Relaxed structures: Rb3AuSn4

In Rb3AuSn4, one Au atom in 4 was replaced by Ni, Ag or Hg. All runs used one cell of 32 atoms, in which the atoms and the lattice relaxed.

Rb3AuSn4 (Pmmn), relaxed in r2SCAN:
{"group": "Pmmn", "origin": 2, "cell": {"a": 7.261, "b": 13.224, "c": 6.617}, "sites": [["Au", "2b", 0.25, 0.75, 0.1871], ["Rb", "2a", 0.25, 0.25, 0.9439], ["Rb", "4e", 0.25, 0.0073, 0.3314], ["Sn", "4e", 0.25, 0.6328, 0.8344], ["Sn", "4f", 0.0351, 0.75, 0.5401]]}

Rb3AuSn4 (Pmmn), relaxed in PBEsol:
{"group": "Pmmn", "origin": 2, "cell": {"a": 7.068, "b": 13.159, "c": 6.56}, "sites": [["Au", "2b", 0.25, 0.75, 0.1878], ["Rb", "2a", 0.25, 0.25, 0.9496], ["Rb", "4e", 0.25, 0.0053, 0.3306], ["Sn", "4e", 0.25, 0.6328, 0.834], ["Sn", "4f", 0.0274, 0.75, 0.5388]]}

Rb3AuSn4 (Pmmn), relaxed in r2SCAN+rVV10:
{"group": "Pmmn", "origin": 2, "cell": {"a": 7.167, "b": 12.993, "c": 6.581}, "sites": [["Au", "2b", 0.25, 0.75, 0.1855], ["Rb", "2a", 0.25, 0.25, 0.9459], ["Rb", "4e", 0.25, 0.0079, 0.3308], ["Sn", "4e", 0.25, 0.6307, 0.8331], ["Sn", "4f", 0.0326, 0.75, 0.5387]]}

Ni substituting for Au in Rb3AuSn4 (Pmmn), 1 in 4, spin-polarized, relaxed in PBEsol (doubtful):
{"group": "Amm2", "cell": {"a": 13.269, "b": 14.142, "c": 12.854}, "sites": [["Au", "2b", 0.5, 0, 0.0924], ["Au", "4d", 0, 0.2498, 0.4062], ["Ni", "2b", 0.5, 0, 0.5911], ["Rb", "2a", 0, 0, 0.4762], ["Rb", "2a", 0, 0, 0.9759], ["Rb", "4c", 0.2418, 0, 0.6662], ["Rb", "4c", 0.2463, 0, 0.1692], ["Rb", "4e", 0.5, 0.2468, 0.0214], ["Rb", "8f", 0.2575, 0.2499, 0.3346], ["Sn", "4c", 0.3836, 0, 0.9115], ["Sn", "4c", 0.3844, 0, 0.4298], ["Sn", "4d", 0, 0.1366, 0.231], ["Sn", "4d", 0, 0.1385, 0.7301], ["Sn", "4e", 0.5, 0.1087, 0.7561], ["Sn", "4e", 0.5, 0.1103, 0.2748], ["Sn", "8f", 0.1172, 0.2487, 0.0834]]}

Ni substituting for Au in Rb3AuSn4 (Pmmn), 1 in 4, spin-polarized, relaxed in r2SCAN+rVV10:
{"group": "Amm2", "cell": {"a": 13.09, "b": 14.369, "c": 12.921}, "sites": [["Au", "2b", 0.5, 0, 0.0929], ["Au", "4d", 0, 0.2498, 0.4072], ["Ni", "2b", 0.5, 0, 0.591], ["Rb", "2a", 0, 0, 0.4743], ["Rb", "2a", 0, 0, 0.9741], ["Rb", "4c", 0.2391, 0, 0.6667], ["Rb", "4c", 0.2441, 0, 0.1689], ["Rb", "4e", 0.5, 0.2459, 0.023], ["Rb", "8f", 0.2602, 0.2498, 0.8343], ["Sn", "4c", 0.3825, 0, 0.9116], ["Sn", "4c", 0.3829, 0, 0.4286], ["Sn", "4d", 0, 0.1396, 0.231], ["Sn", "4d", 0, 0.1415, 0.7302], ["Sn", "4e", 0.5, 0.1064, 0.7561], ["Sn", "4e", 0.5, 0.1079, 0.2747], ["Sn", "8f", 0.1194, 0.2487, 0.0836]]}

Ag substituting for Au in Rb3AuSn4 (Pmmn), 1 in 4, relaxed in r2SCAN:
{"group": "Amm2", "cell": {"a": 13.204, "b": 14.529, "c": 13.278}, "sites": [["Ag", "2b", 0.5, 0, 0.5937], ["Au", "2b", 0.5, 0, 0.0937], ["Au", "4d", 0, 0.2499, 0.4063], ["Rb", "2a", 0, 0, 0.4709], ["Rb", "2a", 0, 0, 0.9715], ["Rb", "4c", 0.242, 0, 0.6661], ["Rb", "4c", 0.2424, 0, 0.1655], ["Rb", "4e", 0.5, 0.2484, 0.0284], ["Rb", "8f", 0.2575, 0.2497, 0.3342], ["Sn", "4c", 0.3825, 0, 0.9182], ["Sn", "4c", 0.3829, 0, 0.4154], ["Sn", "4d", 0, 0.1427, 0.7299], ["Sn", "4d", 0, 0.1429, 0.2296], ["Sn", "4e", 0.5, 0.1071, 0.7723], ["Sn", "4e", 0.5, 0.1074, 0.2695], ["Sn", "8f", 0.1173, 0.2497, 0.5826]]}

Ag substituting for Au in Rb3AuSn4 (Pmmn), 1 in 4, relaxed in PBEsol:
{"group": "Amm2", "cell": {"a": 13.151, "b": 14.139, "c": 13.154}, "sites": [["Ag", "2b", 0.5, 0, 0.5941], ["Au", "2b", 0.5, 0, 0.0941], ["Au", "4d", 0, 0.2499, 0.4059], ["Rb", "2a", 0, 0, 0.474], ["Rb", "2a", 0, 0, 0.9744], ["Rb", "4c", 0.244, 0, 0.6656], ["Rb", "4c", 0.2446, 0, 0.1653], ["Rb", "4e", 0.5, 0.249, 0.0257], ["Rb", "8f", 0.2555, 0.2497, 0.3346], ["Sn", "4c", 0.3826, 0, 0.9179], ["Sn", "4c", 0.383, 0, 0.4157], ["Sn", "4d", 0, 0.1388, 0.7304], ["Sn", "4d", 0, 0.1389, 0.2302], ["Sn", "4e", 0.5, 0.111, 0.7713], ["Sn", "4e", 0.5, 0.1113, 0.2691], ["Sn", "8f", 0.1172, 0.2499, 0.5827]]}

Ag substituting for Au in Rb3AuSn4 (Pmmn), 1 in 4, relaxed in r2SCAN+rVV10:
{"group": "Amm2", "cell": {"a": 12.982, "b": 14.343, "c": 13.205}, "sites": [["Ag", "2b", 0.5, 0, 0.5929], ["Au", "2b", 0.5, 0, 0.0929], ["Au", "4d", 0, 0.2499, 0.4071], ["Rb", "2a", 0, 0, 0.4721], ["Rb", "2a", 0, 0, 0.9726], ["Rb", "4c", 0.2416, 0, 0.6657], ["Rb", "4c", 0.2418, 0, 0.1651], ["Rb", "4e", 0.5, 0.2485, 0.0274], ["Rb", "8f", 0.2581, 0.2497, 0.3345], ["Sn", "4c", 0.3804, 0, 0.9175], ["Sn", "4c", 0.3808, 0, 0.4149], ["Sn", "4d", 0, 0.1414, 0.7306], ["Sn", "4d", 0, 0.1416, 0.2303], ["Sn", "4e", 0.5, 0.1084, 0.7715], ["Sn", "4e", 0.5, 0.1087, 0.2688], ["Sn", "8f", 0.1194, 0.2498, 0.5833]]}

Ag substituting for Au in Rb3AuSn4 (Pmmn), 1 in 4, relaxed in HSE06:
{"group": "Amm2", "cell": {"a": 13.371, "b": 14.531, "c": 13.333}, "sites": [["Ag", "2b", 0.5, 0, 0.5941], ["Au", "2b", 0.5, 0, 0.094], ["Au", "4d", 0, 0.2499, 0.4061], ["Rb", "2a", 0, 0, 0.4702], ["Rb", "2a", 0, 0, 0.9708], ["Rb", "4c", 0.2423, 0, 0.6658], ["Rb", "4c", 0.2427, 0, 0.1653], ["Rb", "4e", 0.5, 0.2489, 0.0291], ["Rb", "8f", 0.2572, 0.2496, 0.3345], ["Sn", "4c", 0.3843, 0, 0.9182], ["Sn", "4c", 0.3846, 0, 0.4147], ["Sn", "4d", 0, 0.1428, 0.7294], ["Sn", "4d", 0, 0.143, 0.2291], ["Sn", "4e", 0.5, 0.1073, 0.7734], ["Sn", "4e", 0.5, 0.1074, 0.2697], ["Sn", "8f", 0.1154, 0.2497, 0.5829]]}

Hg substituting for Au in Rb3AuSn4 (Pmmn), 1 in 4, relaxed in r2SCAN:
{"group": "Amm2", "cell": {"a": 13.308, "b": 14.422, "c": 13.251}, "sites": [["Au", "2b", 0.5, 0, 0.0936], ["Au", "4d", 0, 0.2494, 0.4071], ["Hg", "2b", 0.5, 0, 0.5946], ["Rb", "2a", 0, 0, 0.472], ["Rb", "2a", 0, 0, 0.9725], ["Rb", "4c", 0.2387, 0, 0.6656], ["Rb", "4c", 0.2405, 0, 0.1617], ["Rb", "4e", 0.5, 0.2486, 0.0286], ["Rb", "8f", 0.2544, 0.2495, 0.3357], ["Sn", "4c", 0.3818, 0, 0.4108], ["Sn", "4c", 0.3833, 0, 0.9181], ["Sn", "4d", 0, 0.1414, 0.2307], ["Sn", "4d", 0, 0.1417, 0.7315], ["Sn", "4e", 0.5, 0.1108, 0.2669], ["Sn", "4e", 0.5, 0.1129, 0.7744], ["Sn", "8f", 0.1162, 0.2495, 0.5833]]}

Hg substituting for Au in Rb3AuSn4 (Pmmn), 1 in 4, relaxed in PBEsol:
{"group": "Amm2", "cell": {"a": 13.245, "b": 14.034, "c": 13.151}, "sites": [["Au", "2b", 0.5, 0, 0.0941], ["Au", "4d", 0, 0.2494, 0.4068], ["Hg", "2b", 0.5, 0, 0.595], ["Rb", "2a", 0, 0, 0.4749], ["Rb", "2a", 0, 0, 0.975], ["Rb", "4c", 0.2406, 0, 0.665], ["Rb", "4c", 0.2427, 0, 0.1609], ["Rb", "4e", 0.5, 0.2488, 0.0262], ["Rb", "8f", 0.252, 0.2496, 0.3365], ["Sn", "4c", 0.3822, 0, 0.4103], ["Sn", "4c", 0.3837, 0, 0.9174], ["Sn", "4d", 0, 0.1373, 0.2315], ["Sn", "4d", 0, 0.1377, 0.7322], ["Sn", "4e", 0.5, 0.1151, 0.2663], ["Sn", "4e", 0.5, 0.1174, 0.7735], ["Sn", "8f", 0.1161, 0.2497, 0.5837]]}

Hg substituting for Au in Rb3AuSn4 (Pmmn), 1 in 4, relaxed in r2SCAN+rVV10:
{"group": "Amm2", "cell": {"a": 13.087, "b": 14.242, "c": 13.179}, "sites": [["Au", "2b", 0.5, 0, 0.0928], ["Au", "4d", 0, 0.2493, 0.4081], ["Hg", "2b", 0.5, 0, 0.5936], ["Rb", "2a", 0, 0, 0.4734], ["Rb", "2a", 0, 0, 0.9736], ["Rb", "4c", 0.2385, 0, 0.6652], ["Rb", "4c", 0.2402, 0, 0.1612], ["Rb", "4e", 0.5, 0.2487, 0.0275], ["Rb", "8f", 0.255, 0.2496, 0.3361], ["Sn", "4c", 0.3796, 0, 0.4102], ["Sn", "4c", 0.3814, 0, 0.9171], ["Sn", "4d", 0, 0.1401, 0.2315], ["Sn", "4d", 0, 0.1405, 0.7324], ["Sn", "4e", 0.5, 0.1121, 0.2663], ["Sn", "4e", 0.5, 0.1143, 0.7733], ["Sn", "8f", 0.1183, 0.2496, 0.5841]]}

Hg substituting for Au in Rb3AuSn4 (Pmmn), 1 in 4, relaxed in HSE06:
{"group": "Amm2", "cell": {"a": 13.484, "b": 14.44, "c": 13.28}, "sites": [["Au", "2b", 0.5, 0, 0.096], ["Au", "4d", 0, 0.2496, 0.4069], ["Hg", "2b", 0.5, 0, 0.5983], ["Rb", "2a", 0, 0, 0.4716], ["Rb", "2a", 0, 0, 0.972], ["Rb", "4c", 0.2394, 0, 0.6657], ["Rb", "4c", 0.2426, 0, 0.1603], ["Rb", "4e", 0.5, 0.2485, 0.0282], ["Rb", "8f", 0.2546, 0.2493, 0.336], ["Sn", "4c", 0.3857, 0, 0.4099], ["Sn", "4c", 0.387, 0, 0.9163], ["Sn", "4d", 0, 0.1416, 0.2301], ["Sn", "4d", 0, 0.142, 0.7308], ["Sn", "4e", 0.5, 0.1136, 0.2681], ["Sn", "4e", 0.5, 0.1172, 0.7755], ["Sn", "8f", 0.1145, 0.2497, 0.5836]]}
